Relaxed structures: TiB

In TiB, one B atom in 16 was replaced by C, N or P. All runs used one cell of 32 atoms, in which the atoms and the lattice relaxed.

TiB (Pnma), relaxed in PBE:
{"group": "Pnma", "cell": {"a": 6.112, "b": 3.053, "c": 4.568}, "sites": [["B", "4c", 0.0298, 0.75, 0.5988], ["Ti", "4c", 0.1774, 0.75, 0.1224]]}

C substituting for B in TiB (Pnma), 1 in 16, relaxed in PBE:
32
Lattice="0.0001 6.0708 4.5596 0.0001 -6.0708 4.5596 6.1019 0 4.5598" pbc="T T T"
B 0.184 -2.277 2.732
B 0.182 0.759 2.731
Ti 1.976 -0.742 2.838
C 3.215 0.759 4.153
B 2.869 -3.783 5.012
B 2.874 -0.716 4.997
B 2.874 2.234 4.997
Ti 1.084 -5.312 5.114
Ti 1.08 -2.268 5.114
Ti 1.081 0.759 5.119
Ti 1.08 3.786 5.114
Ti 4.137 -2.268 6.28
Ti 4.134 0.759 6.284
Ti 4.137 3.785 6.28
B 5.924 -0.76 6.388
B 5.924 2.278 6.388
B 0.184 -2.277 7.292
B 0.181 0.759 7.291
Ti 1.976 -3.811 7.398
Ti 1.97 -0.761 7.396
Ti 1.97 2.279 7.396
Ti 5.009 -3.814 8.557
Ti 5.021 -0.761 8.564
Ti 5.021 2.279 8.564
Ti 5.009 5.332 8.557
B 3.236 -2.292 8.66
B 3.24 0.759 8.67
B 3.236 3.81 8.66
B 2.869 -0.771 9.571
B 5.917 -0.759 10.948
Ti 4.124 0.759 10.853
B 5.917 2.277 10.948

N substituting for B in TiB (Pnma), 1 in 16, relaxed in PBE:
32
Lattice="0.0009 6.0555 4.5581 0.0009 -6.0555 4.5581 6.1005 0 4.5593" pbc="T T T"
B 0.186 -2.271 2.731
B 0.185 0.757 2.729
Ti 1.975 -0.74 2.836
N 3.208 0.757 4.171
B 2.87 -3.768 5.005
B 2.863 -0.731 5.025
B 2.863 2.244 5.025
Ti 1.087 -5.299 5.11
Ti 1.075 -2.263 5.106
Ti 1.078 0.757 5.122
Ti 1.075 3.776 5.106
Ti 4.141 -2.262 6.278
Ti 4.135 0.757 6.286
Ti 4.141 3.776 6.278
B 5.926 -0.758 6.386
B 5.926 2.272 6.386
B 0.187 -2.27 7.289
B 0.178 0.757 7.29
Ti 1.976 -3.801 7.394
Ti 1.972 -0.76 7.388
Ti 1.972 2.273 7.388
Ti 5.009 -3.802 8.555
Ti 5.022 -0.761 8.562
Ti 5.022 2.275 8.562
Ti 5.009 5.316 8.555
B 3.237 -2.294 8.652
B 3.244 0.757 8.66
B 3.237 3.808 8.652
B 2.871 -0.774 9.563
Ti 4.132 0.757 10.831
B 5.917 -0.756 10.944
B 5.917 2.27 10.944

P substituting for B in TiB (Pnma), 1 in 16, relaxed in PBE:
32
Lattice="0.0059 6.142 4.5856 0.0059 -6.142 4.5856 6.1579 0 4.5935" pbc="T T T"
B 0.184 -2.305 2.739
B 0.181 0.768 2.744
Ti 1.948 -0.818 2.831
P 3.311 0.768 4.026
B 2.901 -3.845 5.037
Ti 1.089 -2.311 5.145
B 2.873 -0.852 5.119
B 2.873 2.387 5.119
Ti 1.089 3.846 5.145
Ti 1.104 -5.374 5.151
Ti 1.069 0.768 5.159
Ti 4.183 -2.316 6.328
Ti 4.183 3.852 6.328
B 5.971 -0.769 6.431
Ti 4.188 0.768 6.355
B 5.971 2.304 6.431
B 0.19 -2.301 7.324
B 0.197 0.768 7.333
Ti 1.954 -3.788 7.416
Ti 1.991 -0.768 7.441
Ti 1.991 2.304 7.441
Ti 5.126 -3.784 8.63
Ti 5.069 -0.766 8.614
Ti 5.069 2.302 8.614
Ti 5.126 5.319 8.63
B 3.265 -2.291 8.73
B 3.267 0.768 8.715
B 3.265 3.826 8.73
B 2.906 -0.762 9.623
Ti 4.209 0.768 10.863
B 5.987 -0.764 11.02
B 5.987 2.3 11.02

P substituting for B in TiB (Pnma), 1 in 16, relaxed in r2SCAN:
32
Lattice="0.0058 6.1304 4.5749 0.0058 -6.1304 4.5749 6.1458 0 4.5827" pbc="T T T"
B 0.186 -2.3 2.736
B 0.182 0.766 2.742
Ti 1.943 -0.816 2.825
P 3.305 0.766 4.017
B 2.893 -3.837 5.029
Ti 1.103 -5.364 5.139
Ti 1.087 -2.306 5.133
B 2.867 -0.848 5.108
Ti 1.067 0.766 5.148
B 2.867 2.38 5.108
Ti 1.087 3.839 5.133
Ti 4.175 -2.31 6.311
Ti 4.18 0.766 6.341
Ti 4.175 3.843 6.311
B 5.958 -0.767 6.413
B 5.958 2.3 6.413
B 0.192 -2.297 7.311
B 0.198 0.766 7.319
Ti 1.949 -3.782 7.4
Ti 1.986 -0.767 7.425
Ti 1.986 2.3 7.425
Ti 5.115 -3.777 8.609
Ti 5.059 -0.765 8.594
Ti 5.059 2.298 8.594
Ti 5.115 5.309 8.609
B 3.259 -2.287 8.706
B 3.262 0.766 8.692
B 3.259 3.819 8.706
B 2.899 -0.761 9.604
Ti 4.201 0.766 10.838
B 5.973 -0.763 10.991
B 5.973 2.295 10.991
